Relaxed structures: Co3Sn2S2

In Co3Sn2S2, one Sn atom in 8 (6-fold site) was replaced by Ge or Bi. All runs used one cell of 28 atoms, in which the atoms and the lattice relaxed.

Ge substituting for Sn (6-fold site) in Co3Sn2S2 (R-3m), 1 in 8, spin-polarized, relaxed in PBE (GPAW):
{"group": "R-3m", "cell": {"a": 10.77, "c": 13.012}, "sites": [["Co", "18g", 0, 0.2507, 0.5], ["Co", "18h", 0.082, 0.1639, 0.1594], ["Ge", "3a", 0, 0, 0], ["S", "6c", 0, 0, 0.2778], ["S", "18h", 0.0021, 0.501, 0.2833], ["Sn", "3b", 0, 0, 0.5], ["Sn", "9d", 0, 0.5, 0.5], ["Sn", "9e", 0, 0.5, 0]]}

Bi substituting for Sn (6-fold site) in Co3Sn2S2 (R-3m), 1 in 8, spin-polarized, relaxed in PBE (GPAW):
{"group": "R-3m", "cell": {"a": 10.837, "c": 13.207}, "sites": [["Bi", "3a", 0, 0, 0], ["Co", "18g", 0, 0.2497, 0.5], ["Co", "18h", 0.0844, 0.1689, 0.1691], ["S", "6c", 0, 0, 0.2811], ["S", "18h", 0.0013, 0.5006, 0.28], ["Sn", "3b", 0, 0, 0.5], ["Sn", "9d", 0, 0.5, 0.5], ["Sn", "9e", 0, 0.5, 0]]}
